Relaxed structures: BP

The outermost plane of P on both faces of a (110) film of BP was replaced by N, As or Sb. The film has 12 atoms in its cell. They relaxed, at the in-plane lattice that an earlier step gave it.

A (110) film of BP, about 10 Å thick, relaxed in PBEsol (Quantum ESPRESSO):
12
Lattice="3.1965 0 0 0 4.5205 0 0 0 20.9924" pbc="T T F"
P 0 1.112 6.365
B 1.598 2.051 6.85
B 0 0.048 8.087
P 1.598 3.469 8.096
P 0 1.182 9.686
B 1.598 2.308 9.707
B 0 0.048 11.285
P 1.598 3.443 11.306
P 0 1.208 12.896
B 1.598 2.309 12.906
B 0 4.312 14.143
P 1.598 3.372 14.627

A (110) film of BP, about 10 Å thick, with N for the outermost P, relaxed in PBEsol (Quantum ESPRESSO):
12
Lattice="3.1965 0 0 0 4.5205 0 0 0 21.2623" pbc="T T F"
N 0 1.269 7.14
B 1.598 1.862 7.153
B 0 0.098 8.136
P 1.598 3.479 8.151
B 1.598 2.306 9.795
P 0 1.157 9.857
P 1.598 3.418 11.405
B 0 0.046 11.467
P 0 1.219 13.111
B 1.598 2.358 13.126
N 1.598 3.529 14.122
B 0 4.122 14.109

A (110) film of BP, about 10 Å thick, with As for the outermost P, relaxed in PBEsol (Quantum ESPRESSO):
12
Lattice="3.1965 0 0 0 4.5205 0 0 0 21.2623" pbc="T T F"
As 0 1.073 6.323
B 1.598 2.095 6.942
B 0 0.042 8.24
P 1.598 3.465 8.239
P 0 1.187 9.817
B 1.598 2.309 9.848
B 0 0.049 11.414
P 1.598 3.447 11.445
P 0 1.205 13.024
B 1.598 2.302 13.022
B 0 4.355 14.32
As 1.598 3.333 14.939

A (110) film of BP, about 10 Å thick, with Sb for the outermost P, relaxed in PBEsol (Quantum ESPRESSO):
12
Lattice="3.1965 0 0 0 4.5205 0 0 0 21.2623" pbc="T T F"
Sb 0 0.984 6.056
B 1.598 2.173 6.902
B 0 0.042 8.249
P 1.598 3.458 8.257
P 0 1.198 9.806
B 1.598 2.316 9.861
B 0 0.056 11.401
P 1.598 3.458 11.456
P 0 1.198 13.005
B 1.598 2.302 13.014
B 0 4.433 14.36
Sb 1.598 3.244 15.206
